Relaxed structures: NbNO

Films of NbNO with (001) faces were cut to different thicknesses. Each has the bulk's composition, and bare surfaces. The in-plane lattice was held at the bulk's, and all atoms relaxed.

The (001) surface of NbNO (P21/c), 5.1 Å film, relaxed in PBEsol (VASP):
12
Lattice="4.952 0 0 0 5.0173 0 0 0 17.8637" pbc="T T F"
N 3.131 3.912 6.645
O 0.847 1.417 6.904
Nb 4.279 2.795 7.632
Nb 2.044 0.154 7.664
O 0.718 3.92 8.33
N 3.395 1.292 8.537
N 3.342 3.726 9.326
O 1.068 1.097 9.534
Nb 2.459 2.223 10.232
Nb 4.694 4.863 10.2
O 0.939 3.601 10.96
N 3.606 1.105 11.219

The (001) surface of NbNO (P21/c), 7.6 Å film, relaxed in PBEsol (VASP):
18
Lattice="4.952 0 0 0 5.0173 0 0 0 20.4088" pbc="T T F"
N 3.088 3.949 6.583
O 0.923 1.491 6.964
Nb 4.244 2.829 7.564
Nb 2.081 0.188 7.705
O 0.622 4.002 8.269
N 3.522 1.284 8.584
N 3.23 3.761 9.164
O 1.261 0.945 9.627
Nb 4.636 4.768 10.121
Nb 2.548 2.26 10.288
O 0.971 3.453 10.781
N 3.954 1.252 11.244
N 3.663 3.792 11.825
O 1.611 1.493 12.139
Nb 0.151 2.696 12.704
Nb 2.94 0.321 12.844
O 1.309 3.999 13.445
N 4.097 1.44 13.826

The (001) surface of NbNO (P21/c), 10.2 Å film, relaxed in PBEsol (VASP):
24
Lattice="4.952 0 0 0 5.0173 0 0 0 22.9538" pbc="T T F"
N 3.117 3.917 6.561
O 0.975 1.46 7.001
Nb 4.254 2.784 7.563
Nb 2.122 0.127 7.714
O 0.612 3.982 8.24
N 3.584 1.205 8.618
N 3.207 3.69 9.115
O 1.307 0.884 9.671
Nb 4.602 4.769 10.066
Nb 2.565 2.217 10.319
O 0.933 3.416 10.751
N 4.042 1.241 11.285
N 3.589 3.776 11.669
O 1.746 1.601 12.203
Nb 0.114 2.8 12.634
Nb 3.029 0.249 12.887
O 1.372 4.133 13.283
N 4.424 1.327 13.839
N 4.047 3.812 14.336
O 2.067 1.035 14.714
Nb 0.557 4.89 15.24
Nb 3.377 2.234 15.391
O 1.704 3.557 15.953
N 4.513 1.1 16.392
